Relaxed structures: Ti3Co2Cu2Al

In Ti3Co2Cu2Al, every Co atom was replaced by Ni, Rh, Ir or Pt. Each began in the structure of Ti3Co2Cu2Al, and the atoms and the lattice relaxed within its symmetry.

Ti3Rh2Cu2Al (Pmm2), held on the lattice of Ti3Co2Cu2Al, relaxed in PBEsol (VASP):
{"group": "Pmm2", "cell": {"a": 4.193, "b": 4.287, "c": 5.878}, "sites": [["Al", "1b", 0, 0.5, 0.6481], ["Cu", "1b", 0, 0.5, 0.1045], ["Cu", "1d", 0.5, 0.5, 0.8776], ["Rh", "1a", 0, 0, 0.8639], ["Rh", "1c", 0.5, 0, 0.1483], ["Ti", "1a", 0, 0, 0.3626], ["Ti", "1c", 0.5, 0, 0.6467], ["Ti", "1d", 0.5, 0.5, 0.3483]]}
